Relaxed structures: Rh2ZnB

One point defect at a time was put into Rh2ZnB: B vacancy; Zn vacancy; Rh-on-Zn antisite. The perfect cell has 32 atoms. Its lattice was held, and the atoms relaxed.

A neutral B vacancy in Rh2ZnB (P21/m), 32-atom cell, relaxed in r2SCAN:
31
Lattice="4.3522 -5.7425 0 -5.803 0 5.6745 -5.803 0 -5.6745" pbc="T T T"
B -2.933 -3.286 -4.235
Rh -5.801 -1.658 -2.859
Rh -2.899 -1.661 -2.856
Rh -4.352 -4.089 -2.831
Rh -1.465 -4.056 -2.834
Zn -5.81 -5.72 -1.419
Zn -2.891 -5.722 -1.419
B -7.174 -2.421 -1.419
B -1.522 -2.428 -1.419
Zn -4.357 -0.048 -1.419
Rh -7.241 -4.051 -0.002
Rh -4.352 -4.089 -0.006
Rh -1.465 -4.056 -0.004
Rh 1.448 -4.077 -0.011
Rh -8.709 -1.691 -0.009
Rh -5.801 -1.658 0.021
Rh -2.899 -1.661 0.019
Rh 0.002 -1.685 -0.002
B -5.773 -3.287 1.398
B -2.933 -3.286 1.398
B 0.03 -3.287 1.439
Zn -10.148 -0.015 1.408
Zn -7.261 -0.035 1.414
Zn -4.345 -0.015 1.429
Zn -1.458 -0.035 1.423
Rh -4.355 -4.077 2.848
Rh -1.438 -4.051 2.839
Rh -5.801 -1.685 2.84
Rh -2.906 -1.691 2.846
Zn -2.897 -5.721 4.256
B -4.357 -2.448 4.256

A neutral B vacancy in Rh2ZnB (P21/m), 32-atom cell, relaxed in PBEsol:
31
Lattice="4.3123 -5.7426 0 -5.7498 0 5.6527 -5.7498 0 -5.6527" pbc="T T T"
B -2.906 -3.286 -4.219
Rh -4.312 -4.077 -2.807
Rh -1.449 -4.053 -2.82
Rh -5.739 -1.666 -2.846
Rh -2.882 -1.668 -2.843
Zn -5.758 -5.724 -1.413
Zn -2.861 -5.728 -1.413
B -7.113 -2.421 -1.413
B -1.503 -2.427 -1.413
Zn -4.318 -0.04 -1.413
Rh -4.312 -4.077 -0.019
Rh -1.449 -4.053 -0.006
Rh 1.436 -4.075 -0.012
Rh -7.178 -4.049 -0.005
Rh -8.627 -1.693 -0.004
Rh -5.739 -1.666 0.019
Rh -2.882 -1.668 0.017
Rh 0 -1.688 0.002
B -5.72 -3.288 1.393
B -2.906 -3.286 1.393
B 0.03 -3.288 1.434
Zn -10.054 -0.011 1.401
Zn -7.195 -0.033 1.407
Zn -4.304 -0.011 1.425
Zn -1.446 -0.033 1.42
Rh -4.314 -4.075 2.839
Rh -1.428 -4.049 2.831
Rh -5.75 -1.688 2.824
Rh -2.878 -1.693 2.831
Zn -2.873 -5.727 4.24
B -4.318 -2.449 4.24

A neutral Zn vacancy in Rh2ZnB (P21/m), 32-atom cell, relaxed in r2SCAN:
31
Lattice="4.3522 -5.7425 0 -5.803 0 5.6745 -5.803 0 -5.6745" pbc="T T T"
B -2.904 -3.298 -4.258
Zn -4.35 -0.026 -4.255
Zn -7.256 -0.016 -4.2
Rh -4.364 -4.066 -2.836
Rh -1.437 -4.067 -2.84
Rh -5.825 -1.675 -2.838
Rh -2.902 -1.678 -2.839
Zn -5.754 -5.728 -1.419
Zn -0.046 -5.727 -1.419
B -4.361 -2.453 -1.419
B -1.453 -2.471 -1.419
B -7.252 -2.396 -1.419
Rh -7.26 -4.079 -0.011
Rh -4.364 -4.066 -0.001
Rh -1.437 -4.067 0.003
Rh 1.456 -4.071 -0.01
Rh -8.683 -1.68 0.002
Rh -5.825 -1.675 0.001
Rh -2.902 -1.678 0.001
Rh -0.001 -1.663 0.001
B -5.8 -3.293 1.41
B -2.904 -3.298 1.421
B 0.003 -3.293 1.428
Zn -7.256 -0.016 1.363
Zn -4.35 -0.026 1.418
Rh -4.347 -4.071 2.847
Rh -1.457 -4.079 2.848
Rh -5.804 -1.663 2.836
Rh -2.88 -1.68 2.835
Zn -2.907 -5.727 4.256
B -4.343 -2.434 4.256

A neutral Zn vacancy in Rh2ZnB (P21/m), 32-atom cell, relaxed in PBEsol:
31
Lattice="4.3123 -5.7426 0 -5.7498 0 5.6527 -5.7498 0 -5.6527" pbc="T T T"
B -2.877 -3.295 -4.242
Zn -7.189 -0.013 -4.189
Zn -4.31 -0.022 -4.239
Rh -4.321 -4.065 -2.82
Rh -1.428 -4.069 -2.825
Rh -5.77 -1.676 -2.831
Rh -2.875 -1.681 -2.831
Zn -5.702 -5.731 -1.413
Zn -0.044 -5.73 -1.413
B -4.323 -2.453 -1.413
B -1.441 -2.473 -1.413
B -7.185 -2.404 -1.413
Rh -7.192 -4.074 -0.014
Rh -4.321 -4.065 -0.006
Rh -1.428 -4.069 -0.002
Rh 1.442 -4.066 -0.012
Rh -8.603 -1.679 0.005
Rh -5.77 -1.676 0.004
Rh -2.875 -1.681 0.004
Rh -0.002 -1.669 0.004
B -5.747 -3.292 1.405
B -2.877 -3.295 1.415
B 0.003 -3.292 1.421
Zn -7.189 -0.013 1.362
Zn -4.31 -0.022 1.413
Rh -4.307 -4.066 2.839
Rh -1.442 -4.074 2.84
Rh -5.752 -1.669 2.822
Rh -2.853 -1.679 2.821
Zn -2.88 -5.729 4.24
B -4.301 -2.433 4.24

A neutral Rh-on-Zn antisite in Rh2ZnB (P21/m), 32-atom cell, relaxed in r2SCAN:
32
Lattice="4.3522 -5.7425 0 -5.803 0 5.6745 -5.803 0 -5.6745" pbc="T T T"
B -2.893 -3.292 -4.257
Zn -4.362 -0.014 -4.261
Zn -7.242 -0.031 -4.164
Rh -4.326 -4.022 -2.825
Rh -1.461 -3.987 -2.815
Rh -5.787 -1.742 -2.838
Rh -2.905 -1.605 -2.849
Zn -5.73 -5.72 -1.419
Zn -0.091 -5.712 -1.419
B -7.255 -2.422 -1.419
B -4.314 -2.419 -1.419
B -1.459 -2.372 -1.419
Rh -7.249 -0.022 -1.419
Rh -7.254 -4.116 0.002
Rh 1.445 -4.1 -0.001
Rh -4.326 -4.022 -0.012
Rh -1.461 -3.987 -0.022
Rh -8.733 -1.747 -0.014
Rh -5.787 -1.742 0.001
Rh 0.007 -1.656 0.005
Rh -2.905 -1.605 0.012
Zn -7.242 -0.031 1.327
B -5.805 -3.317 1.42
B -2.893 -3.292 1.42
B -0.002 -3.317 1.417
Zn -4.362 -0.014 1.424
Rh -4.358 -4.1 2.838
Rh -1.451 -4.116 2.836
Rh -5.796 -1.656 2.832
Rh -2.93 -1.747 2.851
Zn -2.895 -5.715 4.256
B -4.391 -2.495 4.256

A neutral Rh-on-Zn antisite in Rh2ZnB (P21/m), 32-atom cell, relaxed in PBEsol:
32
Lattice="4.3123 -5.7426 0 -5.7498 0 5.6527 -5.7498 0 -5.6527" pbc="T T T"
B -2.865 -3.289 -4.239
Zn -4.323 -0.01 -4.245
Zn -7.175 -0.027 -4.146
Rh -4.284 -4.02 -2.808
Rh -1.451 -3.985 -2.797
Rh -5.735 -1.744 -2.831
Rh -2.878 -1.606 -2.844
Zn -5.678 -5.722 -1.413
Zn -0.092 -5.715 -1.413
B -7.188 -2.429 -1.413
B -4.27 -2.418 -1.413
B -1.447 -2.369 -1.413
Rh -7.182 -0.027 -1.413
Rh -7.188 -4.111 -0.002
Rh 1.433 -4.1 -0.002
Rh -4.284 -4.02 -0.018
Rh -1.451 -3.985 -0.029
Rh -8.654 -1.747 -0.012
Rh -5.735 -1.744 0.005
Rh 0.008 -1.661 0.009
Rh -2.878 -1.606 0.017
Zn -7.175 -0.027 1.319
B -5.752 -3.319 1.416
B -2.865 -3.289 1.412
B -0.002 -3.319 1.41
Zn -4.323 -0.01 1.418
Rh -4.317 -4.1 2.829
Rh -1.438 -4.111 2.828
Rh -5.742 -1.661 2.817
Rh -2.904 -1.747 2.838
Zn -2.866 -5.719 4.24
B -4.354 -2.5 4.24
